Relaxed structures: Ge23AsSi8

A second As atom was put on Ge sites at different distances from the first, in As-doped Ge3Si. All runs used one cell of 32 atoms, in which the atoms and the lattice relaxed.

Ge23AsSi8 (P3m1), spin-polarized, relaxed in PBEsol (GPAW):
{"group": "P3m1", "cell": {"a": 7.963, "c": 12.931}, "sites": [["As", "1a", 0, 0, 0.8455], ["Ge", "1b", "1/3", "2/3", 0.1529], ["Ge", "1b", "1/3", "2/3", 0.3457], ["Ge", "1c", "2/3", "1/3", 0.0903], ["Ge", "1c", "2/3", "1/3", 0.4071], ["Ge", "1c", "2/3", "1/3", 0.5965], ["Ge", "3d", 0.1661, 0.3321, 0.0888], ["Ge", "3d", 0.1662, 0.3325, 0.4096], ["Ge", "3d", 0.167, 0.3341, 0.6], ["Ge", "3d", 0.3325, 0.1663, 0.3448], ["Ge", "3d", 0.333, 0.1665, 0.1538], ["Ge", "3d", 0.5021, 0.0042, 0.8428], ["Si", "1a", 0, 0, 0.6573], ["Si", "1c", "2/3", "1/3", 0.9056], ["Si", "3d", 0.1696, 0.3393, 0.9034], ["Si", "3d", 0.501, 0.002, 0.6564]]}

Ge11AsSi4 (Cm), close pair, relaxed in PBEsol (GPAW):
{"group": "Cm", "cell": {"a": 13.776, "b": 8.033, "c": 12.872, "beta": 90.1}, "sites": [["As", "2a", 0.0015, 0, 0.0896], ["As", "2a", 0.1684, 0, 0.8462], ["Ge", "2a", 0.0003, 0, 0.4095], ["Ge", "2a", 0.1652, 0.5, 0.8425], ["Ge", "2a", 0.3291, 0.5, 0.1535], ["Ge", "2a", 0.3322, 0, 0.1549], ["Ge", "2a", 0.3323, 0, 0.3464], ["Ge", "2a", 0.3324, 0.5, 0.3472], ["Ge", "2a", 0.4976, 0, 0.0875], ["Ge", "2a", 0.4997, 0, 0.4081], ["Ge", "2a", 0.4999, 0, 0.5991], ["Ge", "2a", 0.5, 0.5, 0.6009], ["Ge", "4b", 0.0828, 0.2498, 0.3464], ["Ge", "4b", 0.0851, 0.2572, 0.1544], ["Ge", "4b", 0.2499, 0.2491, 0.4104], ["Ge", "4b", 0.2503, 0.2506, 0.6019], ["Ge", "4b", 0.2508, 0.2465, 0.0856], ["Ge", "4b", 0.4175, 0.2474, 0.8434], ["Si", "2a", 0.167, 0.5, 0.6557], ["Si", "2a", 0.1676, 0, 0.6576], ["Si", "2a", 0.4971, 0.5, 0.9016], ["Si", "2a", 0.4994, 0, 0.9024], ["Si", "4b", 0.2508, 0.2552, 0.9002], ["Si", "4b", 0.418, 0.2499, 0.6563]]}

Ge11AsSi4 (Cm), middle pair, relaxed in PBEsol (GPAW):
{"group": "Cm", "cell": {"a": 13.853, "b": 7.981, "c": 12.891, "beta": 90.06}, "sites": [["As", "2a", 0.1664, 0.5, 0.8451], ["As", "2a", 0.3336, 0.5, 0.1522], ["Ge", "2a", 0.0002, 0.5, 0.4125], ["Ge", "2a", 0.0003, 0.5, 0.0854], ["Ge", "2a", 0.0009, 0, 0.4069], ["Ge", "2a", 0.0041, 0, 0.089], ["Ge", "2a", 0.1649, 0, 0.8437], ["Ge", "2a", 0.3332, 0.5, 0.3476], ["Ge", "2a", 0.3344, 0, 0.3473], ["Ge", "2a", 0.3359, 0, 0.1549], ["Ge", "2a", 0.4997, 0, 0.6032], ["Ge", "2a", 0.4999, 0.5, 0.5977], ["Ge", "4b", 0.0823, 0.2542, 0.1554], ["Ge", "4b", 0.0829, 0.2521, 0.3464], ["Ge", "4b", 0.2478, 0.2451, 0.0874], ["Ge", "4b", 0.2493, 0.2492, 0.4093], ["Ge", "4b", 0.2503, 0.2501, 0.601], ["Ge", "4b", 0.4173, 0.2532, 0.8426], ["Si", "2a", 0.1659, 0, 0.6558], ["Si", "2a", 0.167, 0.5, 0.6573], ["Si", "2a", 0.497, 0, 0.8998], ["Si", "2a", 0.4997, 0.5, 0.9033], ["Si", "4b", 0.2518, 0.2472, 0.901], ["Si", "4b", 0.4168, 0.252, 0.656]]}

Ge11AsSi4 (P3m1), far pair, relaxed in PBEsol (GPAW):
{"group": "P3m1", "cell": {"a": 7.998, "c": 12.843}, "sites": [["As", "1a", 0, 0, 0.846], ["As", "1c", "2/3", "1/3", 0.092], ["Ge", "1b", "1/3", "2/3", 0.1544], ["Ge", "1b", "1/3", "2/3", 0.3479], ["Ge", "1c", "2/3", "1/3", 0.4065], ["Ge", "1c", "2/3", "1/3", 0.5974], ["Ge", "3d", 0.1664, 0.3328, 0.4106], ["Ge", "3d", 0.1669, 0.3338, 0.6027], ["Ge", "3d", 0.1683, 0.3367, 0.0854], ["Ge", "3d", 0.3232, 0.1616, 0.154], ["Ge", "3d", 0.3321, 0.1661, 0.3463], ["Ge", "3d", 0.5018, 0.0036, 0.8435], ["Si", "1a", 0, 0, 0.6577], ["Si", "1c", "2/3", "1/3", 0.9041], ["Si", "3d", 0.1695, 0.339, 0.8994], ["Si", "3d", 0.5014, 0.0028, 0.6561]]}

Ge3Si (P3m1), relaxed in PBEsol (GPAW):
{"group": "P3m1", "cell": {"a": 3.968, "c": 12.999}, "sites": [["Ge", "1a", 0, 0, 0.656], ["Ge", "1a", 0, 0, 0.846], ["Ge", "1b", "1/3", "2/3", 0.1556], ["Ge", "1c", "2/3", "1/3", 0.4026], ["Ge", "1c", "2/3", "1/3", 0.5916], ["Ge", "1c", "2/3", "1/3", 0.9107], ["Si", "1b", "1/3", "2/3", 0.3424], ["Si", "1c", "2/3", "1/3", 0.0951]]}
